ScNbO4 (C2/m)

ScNbO4 was modelled from AlNbO4 (C2/m) by replacing Al by Sc.

The geometry is from r2SCAN (VASP, 520 eV cutoff) under symmetry constraints. Single-point runs followed with the hybrid HSE06 (VASP). Values from PBEsol (VASP) follow a separate relaxation.

Computing times, on virtual CPUs of a shared AMD EPYC server
Method | k-points | One run
r2SCAN (VASP) | 7×7×4 | 5.5 min on 8 CPUs
PBEsol (VASP) | 7×7×4 | 6.3 min on 2 CPUs
mBJ (VASP) | 7×7×4 | 22 min on 6 CPUs
HSEsol (VASP) | 4×4×2 | 21 min on 16 CPUs
HSE06 (VASP) | 4×4×2 | 22 min on 16 CPUs
HSE06+BSE (VASP) | 6×6×4 | 36 min on 16 CPUs
One run is the wall time to compute the 12-atom cell from scratch, at fixed geometry with those k-points, plus any analysis of its bands, orbitals and charges, which differs between methods. The time of a method with +BSE in its name includes its semilocal bands and screening, but not the run whose gap it borrows.

The thermal expansion is from quasi-harmonic theory to first order, for the perfect crystal. Against 74 measured crystals, r2SCAN's mean coefficient was typically 10% off, and one time in ten 30% or more. PBEsol's was no worse, at 9% and 21%. The phonons were computed in supercells, with k-meshes of their own. The learned potential's expansion is only a rough guide: typically 10% off PBEsol's, and at times a third or more.

The crystal is monoclinic (C2/m). Its primitive cell in POSCAR format:
ScNbO4
1.0
6.4468 -1.9523 0.0413
6.4468 1.9523 0.0413
-2.0614 0 6.5472
O Sc Nb
8 2 2
Direct
0.0516 0.0516 0.3659
0.9484 0.9484 0.6341
0.1357 0.1357 0.9938
0.8643 0.8643 0.0062
0.2497 0.2497 0.6445
0.7503 0.7503 0.3555
0.3702 0.3702 0.3016
0.6298 0.6298 0.6984
0.198 0.198 0.3018
0.802 0.802 0.6982
0.1014 0.1014 0.719
0.8986 0.8986 0.281

Method | Band gap (eV) | Formation energy (eV/atom) | Volume per atom (Å³) | Mean linear thermal expansion coefficient at 300 K (10⁻⁶/K)
r2SCAN | 3.73 | −3.389 | 13.76 | 2.39
HSE06 | 4.81 | n/a | n/a | n/a
PBEsol | 3.23 | −3.184 | 13.60 | 2.11

In r2SCAN the gap is indirect; the valence edge is mainly O p; the conduction edge is mainly Nb d and Sc d. Excitons were added by the Bethe-Salpeter equation (HSE06+BSE, in VASP), on PBEsol bands moved rigidly to the gap of HSE06. In tests, such excitons' binding energies lay up to 35% above those of published calculations. The ions are held still. In a polar crystal their screening weakens the real binding, at times severalfold if it is well under 1 eV. The equation's k-mesh and limited bands can put its refractive index 5% off, or 10% near the absorption edge. HSE06's gap is often 1 to 3 eV too narrow in a wide-gap crystal, and about 1 eV in a thin film, which puts the excitons too low by as much, and an index up to 15% too high. In HSE06+BSE, the lowest direct exciton's binding energy is 0.78 eV, the lowest bright exciton's energy is 4.55 eV and the mean refractive index at 589 nm is 2.18. The binding energy counts from the smallest direct gap, and that exciton is dark or weak.

At 0 K, r2SCAN finds no imaginary vibration at the zone centre.